Tetragonal CaHf4Zn5 from first principles

The starting structure is a calculated one from the Alexandria database (agm006118027).

r2SCAN: meta-GGA DFT (our DFT code), gave the structure
HSE06: hybrid DFT (our DFT code), at the r2SCAN geometry
PBEsol: plane-wave DFT (our DFT code), relaxed for itself
PET-OMAD-S: machine-learned potential, relaxed for itself

Computing times, on virtual CPUs of a shared AMD EPYC server
Method | k-points | One run
r2SCAN (our DFT code) | 10×10×2 | 61 s on 1 CPU
r2SCAN (VASP) | 10×10×2 | not given
PBEsol (our DFT code) | 10×10×2 | 38 s on 1 CPU
r2SCAN+SOC (our DFT code) | 10×10×2 | 77 s on 2 CPUs
HSE06 (our DFT code) | 10×10×2 | 41 s on 8 CPUs
HSEsol (our DFT code) | 10×10×2 | 72 s on 8 CPUs
PET-OMAD-S | n/a | under 1 s on 1 CPU
One run is the wall time to compute the 10-atom cell from scratch, at fixed geometry with those k-points, plus any analysis of its bands, orbitals and charges, which differs between methods.

HSE06 tends to make a metal's bands too wide and its moments too large, so a GGA is often nearer to measurement. The density of states is a broadened average over interpolated bands, and can be 20% or more from the value at the Fermi level itself.

Property | r2SCAN | HSE06 | PBEsol | PET-OMAD-S
Formation energy (eV/atom) | −0.210 | n/a | −0.190 | −0.208
Volume per atom (Å³) | 18.65 | n/a | 18.24 | 18.31
Bulk modulus (GPa) | n/a | n/a | 99 | 93
Density of states at E_F (states/eV per atom) | 0.34 | 0.25 | 0.43 | n/a
Shear modulus (GPa) | n/a | n/a | 46 | 38
Debye temperature from elasticity (K) | n/a | n/a | 274 | 250
Highest phonon at Γ (cm⁻¹) | n/a | n/a | 207 | 205

It has no band gap in r2SCAN, and the states at the Fermi level are mainly Hf d. It has none in HSE06 or HSEsol either.

At 0 K, PBEsol finds no imaginary vibration at the zone centre.

data_CaHf4Zn5
_symmetry_space_group_name_H-M 'P4/mmm'
_symmetry_Int_Tables_number 123
_cell_length_a 3.335
_cell_length_b 3.335
_cell_length_c 16.774
_cell_angle_alpha 90
_cell_angle_beta 90
_cell_angle_gamma 90
loop_
_atom_site_label
_atom_site_fract_x
_atom_site_fract_y
_atom_site_fract_z
Ca1 0 0 0
Zn1 0.5 0.5 0.5
Zn2 0.5 0.5 0.1217
Zn3 0.5 0.5 0.3087
Hf1 0 0 0.2106
Hf2 0 0 0.4042